Orthorhombic CrTi2HfN4 from first principles

The starting structure is that of TiN (Fm-3m), with 1/4 of the Ti replaced by Cr and 1/4 of the Ti replaced by Hf in one ordered arrangement.

Method
Structure relaxed by PBEsol in the program Quantum ESPRESSO. Relaxed separately: the machine-learned potential MACE-MPA-0.

Computing times, on virtual CPUs of a shared server
Method | k-points | One run
PBEsol (Quantum ESPRESSO) | 12×9×6 | 3.2 min on 8 CPUs
rSCAN (VASP) | 12×9×6 | not given
MACE-MPA-0 | n/a | under 1 s on 1 CPU
One run is the wall time to compute the 8-atom cell from scratch, at fixed geometry with those k-points, plus any analysis of its bands, orbitals and charges, which differs between methods.

The density of states is a broadened average over interpolated bands, and can be 20% or more from the value at the Fermi level itself. Bulk CrTi2HfN4 was computed with parallel spins. At its relaxed geometry under PBEsol, one antiparallel start ends about 170 meV per magnetic atom higher, and no other order was tried.

Structure
Orthorhombic, Pmmm (No. 47), with a = 3.026 Å, b = 4.295 Å, c = 5.955 Å
N 2r (0, 1/2, 0.236), 1b (1/2, 0, 0), 1d (1/2, 0, 1/2)
Ti 2q (0, 0, 0.235)
Cr 1f (1/2, 1/2, 0)
Hf 1h (1/2, 1/2, 1/2)

Properties
Property | Method and value
Formation energy (eV/atom) | PBEsol gives −1.586, MACE-MPA-0 gives −1.443
Spin moment per atom (μB) | PBEsol gives 0.22
Volume per atom (Å³) | PBEsol gives 9.67, MACE-MPA-0 gives 9.84
Bulk modulus (GPa) | MACE-MPA-0 gives 208
Density of states at E_F (states/eV per atom) | PBEsol gives 0.39

It has no band gap in PBEsol, and the states at the Fermi level are mainly Ti d and Cr d.

Stability
At 0 K, MACE-MPA-0 finds no imaginary vibration in a supercell of 32 atoms.